Trigonal Mg2Y3Sn from first principles

Mg2Y3Sn was built from Mg2Y3In (P-3m1) by replacing In by Sn.

The geometry is from r2SCAN (our DFT code, 500 eV cutoff) under symmetry constraints. Values from the hybrid HSE06 (our DFT code) follow a separate relaxation.

Computing times, on virtual CPUs of a shared AMD EPYC server
Method | k-points | One run
r2SCAN (our DFT code) | 8×8×6 | 35 s on 1 CPU
r2SCAN+SOC (our DFT code) | 8×8×6 | 45 s on 2 CPUs
r2SCAN-L (VASP) | 8×8×6 | not given
HSE06 (our DFT code) | 7×7×5 | 47 s on 4 CPUs
One run is the wall time to compute the 6-atom cell from scratch, at fixed geometry with those k-points, plus any analysis of its bands, orbitals and charges, which differs between methods.

The plasma energy is the unscreened one, from the bands' slopes on the Fermi surface, which was sampled on a fine grid of its own, and not on the k-mesh. It is not the plasmon's energy, which is shifted by transitions between bands. Among metals that have been measured, Drude fits to optical data mostly come within 10% of such values for simple and noble metals. They are up to about 40% lower for transition metals and their compounds, and lower still for strongly correlated ones. The mean over directions is a root mean square. The resistivity is only the part that phonons cause in a perfect, ordered crystal, by the Boltzmann equation with harmonic phonons and no thermal expansion. In tests, half of 74 compounds measured 1.1 to 2 times r2SCAN's value, or 1.2 to 2.1 times PBEsol's, in part from their defects. A quarter measured more, carbides often several times as much, and a few about a third less than was computed. The mean over directions is the inverse of the mean conductivity, and is near a polycrystal's value. HSE06 tends to make a metal's bands too wide and its moments too large, so a GGA is often nearer to measurement.

The crystal is trigonal (P-3m1). Its primitive cell in extended XYZ format, in Å:
6
Lattice="5.3225 0 0 -2.6613 4.6094 0 0 0 6.5433" pbc="T T T"
Mg 0 3.073 5.609
Mg 2.661 1.536 0.934
Y 0 0 0
Y 0 3.073 2.233
Y 2.661 1.536 4.31
Sn 0 0 3.272

Property | Method and value
Formation energy (eV/atom) | r2SCAN gives −0.400, HSE06 gives −0.415
Volume per atom (Å³) | r2SCAN gives 26.76, HSE06 gives 26.57
Resistivity from phonons at 300 K (mean over directions), in μΩ cm | r2SCAN gives 45.3
Drude plasma energy (mean over directions), in eV | r2SCAN gives 2.47

It has no band gap in r2SCAN, and the states at the Fermi level are mainly Y d. It has none in HSE06 either.

At 0 K, r2SCAN finds no imaginary vibration in a supercell of 48 atoms.